Orthorhombic CoSeS from first principles

The starting structure is a calculated one from the Alexandria database (agm003609068).

We optimised the atoms and lattice with plane-wave r2SCAN in VASP, keeping the symmetry. We then ran the hybrid HSE06 (VASP) on the result. For comparison we relaxed it with PBEsol (VASP) and the machine-learned potential MACE-MPA-0.

Computing times, on virtual CPUs of a shared Intel Xeon server
Method | k-points | One run
r2SCAN (VASP) | 11×8×7 | not given
r2SCAN (GPAW) | 11×8×7 | 7.5 min on 8 CPUs
PBEsol (VASP) | 11×8×7 | not given
HSE06 (VASP) | 10×8×6 | not given
MACE-MPA-0 | n/a | under 1 s on 1 CPU
PBEsol+DMFT (w2dynamics) | 10×8×6 | not given
One run is the wall time to compute the 6-atom cell from scratch, at fixed geometry with those k-points, plus any analysis of its bands, orbitals and charges, which differs between methods. HSE06 (VASP) takes its exact exchange from every second k-point along each axis. DMFT's k-points and times are for primitive cells, which can have fewer atoms, and one run covers its bands and all the iterations of its loop.

r2SCAN tends to overstate a metal's moments. The formation energy's elemental references include the S8 molecule. HSE06 tends to make a metal's bands too wide and its moments too large, so a GGA is often nearer to measurement. The density of states is a broadened average over interpolated bands, and can be 20% or more from the value at the Fermi level itself. The spins were started parallel, and another order may lie lower.

The crystal is orthorhombic (Pmn21). Its primitive cell in POSCAR format:
CoSeS
1.0
3.5652 0 0
0 4.6898 0
0 0 5.6874
S Co Se
2 2 2
Direct
0 0.0524 0.624
0.5 0.9476 0.124
0 0.2342 0.0011
0.5 0.7658 0.5011
0 0.4475 0.3832
0.5 0.5525 0.8832

Formation energy (eV/atom): r2SCAN gives −0.400, PBEsol gives −0.426, MACE-MPA-0 gives −0.320
Spin moment per atom (μB): r2SCAN gives 0.33, HSE06 gives 0.33, PBEsol gives 0.07
Volume per atom (Å³): r2SCAN gives 15.85, PBEsol gives 14.99, MACE-MPA-0 gives 15.45
Bulk modulus (GPa): MACE-MPA-0 gives 125
Density of states within 0.4 eV of E_F (states/eV per atom): r2SCAN gives 0.29, HSE06 gives 0.20, PBEsol gives 0.73

It has no band gap in r2SCAN, and the states at the Fermi level are mainly Co d. It has none in HSE06 either. Dynamical mean-field theory (PBEsol+DMFT in w2dynamics; U = 7.3 eV and J = 0.88 eV on Co d; a static U of 3 eV on S p and 3 eV on Se p) describes the paramagnet at 600 K. Such results depend on U and J, and some true Mott insulators stay metals. The paramagnet is a metal whose quasiparticles are damped, so its mass enhancement is rough. It has a mass enhancement of 2.4 and unscreened d moments of up to 0.7 μB.

At 0 K, MACE-MPA-0 finds no imaginary vibration in a supercell of 24 atoms.